Crystal record: SnPb2P2Se6 (P3)

This crystal was built from Sn3As2Se6 (P-3) by replacing As by P, then replacing 66.7% of the Sn by Pb in an ordered pattern.

Method
We optimised the atoms and lattice with plane-wave r2SCAN in VASP, keeping the symmetry. We then ran the hybrid HSE06 (VASP) on the result.

Computing times, on virtual CPUs of a shared Intel Xeon server
Method | k-points | One run
r2SCAN (VASP) | 4×4×4 | not given
MS2 (GPAW) | 4×4×4 | 3.4 min on 4 CPUs
HSE06 (VASP) | 2×2×2 | not given
One run is the wall time to compute the 11-atom cell from scratch, at fixed geometry with those k-points, plus any analysis of its bands, orbitals and charges, which differs between methods.

Spin-orbit coupling is left out of the properties listed below, though the crystal holds Pb. The formation energy's elemental references include orthorhombic P.

Structure
The crystal is trigonal (P3). Its primitive cell in JSON:
{"lattice_angstrom": [[7.3679, 0.0, 0.0], [-3.684, 6.3808, 0.0], [0.0, 0.0, 6.6796]], "species": ["P", "P", "Se", "Se", "Se", "Se", "Se", "Se", "Pb", "Pb", "Sn"], "fractional": [[0.3333, 0.6667, 0.1155], [0.6667, 0.3333, 0.8844], [0.6328, 0.9024, 0.2727], [0.3718, 0.0892, 0.7251], [0.2696, 0.3672, 0.2727], [0.7174, 0.6282, 0.7251], [0.0976, 0.7304, 0.2727], [0.9108, 0.2826, 0.7251], [0.0, 0.0, 0.9975], [0.6667, 0.3333, 0.3434], [0.3333, 0.6667, 0.6659]]}

Properties
Band gap (eV): r2SCAN gives 0.63, HSE06 gives 0.91
Formation energy (eV/atom): r2SCAN gives −0.318
Volume per atom (Å³): r2SCAN gives 28.55
Bulk modulus (GPa): r2SCAN gives 34

In r2SCAN the gap is indirect; the valence edge is mainly Se p. PBEsol in the program VASP disagrees on the band gap, giving 0.28 eV. TM in the program VASP has no result, as its relaxation didn't settle in 14 steps.

Stability
At 0 K, PBEsol in the program VASP finds no imaginary vibration at the zone centre. Its r2SCAN energy of mixing from Sn3P2Se6 and Pb3P2Se6 in the P-3 structure is +4 meV/atom.